Trigonal YAl2BO6 from first principles

YAl2BO6 was modelled from LaAl2BO6 (R32; itself made from LaAlO3 by substitution) by replacing La by Y.

Method
The DFT code relaxed the cell in PBEsol, with the DFT code's soft PAW datasets, plane waves to 420 eV, Gaussian smearing of 0.1 eV. A copy was also relaxed with the machine-learned potential MACE-MPA-0.

Computing times, on virtual CPUs of a shared Intel Xeon (Granite Rapids) server
Method | k-points | One run
PBEsol | 8×8×8 | 65 s on 1 CPU
MACE-MPA-0 | n/a | under 1 s on 1 CPU
One run is the wall time to compute the 10-atom cell from scratch, at fixed geometry with those k-points, plus any analysis of its bands, orbitals and charges, which differs between methods.

A machine-learned potential finds that this structure, once disturbed, distorts and gains at least 257 meV per atom.

Structure
Trigonal, R32 (No. 155, hexagonal axes), with a = 4.900 Å, c = 13.632 Å
B 3b (0, 0, 1/2)
O 9d (0, 0.4202, 0), 9e (0, 0.7022, 1/2)
Al 6c (0, 0, 0.2566)
Y 3a (0, 0, 0)

Y has 3 O at 2.06 Å; Al has 6 O at 1.80 to 2.12 Å; B has 3 O at 1.46 Å.

Properties
Band gap (eV): PBEsol gives 3.23
Formation energy (eV/atom): PBEsol gives −2.716, MACE-MPA-0 gives −2.772
Volume per atom (Å³): PBEsol gives 9.45, MACE-MPA-0 gives 9.73
Harmonic-mean electron mass (m_e): PBEsol gives 0.456
Harmonic-mean hole mass (m_e): PBEsol gives 1.63

In PBEsol the gap is indirect; the valence edge is mainly O p.

Stability
At 0 K, MACE-MPA-0 finds it unstable against strain.